Relaxed structures: RuIr

In RuIr, every Ir atom was replaced by Ni or Pd. Each began in the structure of RuIr, and the atoms and the lattice relaxed within its symmetry.

RuIr (P4/mmm), relaxed in PW91 (GPAW):
{"group": "P4/mmm", "cell": {"a": 2.71, "c": 3.846}, "sites": [["Ir", "1d", 0.5, 0.5, 0.5], ["Ru", "1a", 0, 0, 0]]}

RuNi (P4/mmm), relaxed in PW91 (GPAW):
{"group": "P4/mmm", "cell": {"a": 2.592, "c": 3.688}, "sites": [["Ni", "1d", 0.5, 0.5, 0.5], ["Ru", "1a", 0, 0, 0]]}

RuPd (P4/mmm), unstable to distortion according to a learned potential, relaxed in PW91 (GPAW):
{"group": "P4/mmm", "cell": {"a": 2.707, "c": 3.959}, "sites": [["Pd", "1d", 0.5, 0.5, 0.5], ["Ru", "1a", 0, 0, 0]]}

RuNi (P4/mmm), held on the lattice of RuIr, spin-polarized, relaxed in PBEsol (VASP):
{"group": "P4/mmm", "cell": {"a": 2.683, "c": 3.805}, "sites": [["Ni", "1d", 0.5, 0.5, 0.5], ["Ru", "1a", 0, 0, 0]]}

RuNi (P4/mmm), held on the lattice of RuIr, spin-polarized, relaxed in PW91 (GPAW):
{"group": "P4/mmm", "cell": {"a": 2.71, "c": 3.846}, "sites": [["Ni", "1d", 0.5, 0.5, 0.5], ["Ru", "1a", 0, 0, 0]]}

RuNi (P4/mmm), held on the lattice of RuIr, spin-polarized, relaxed in r2SCAN (VASP) (doubtful):
{"group": "P4/mmm", "cell": {"a": 2.697, "c": 3.827}, "sites": [["Ni", "1d", 0.5, 0.5, 0.5], ["Ru", "1a", 0, 0, 0]]}
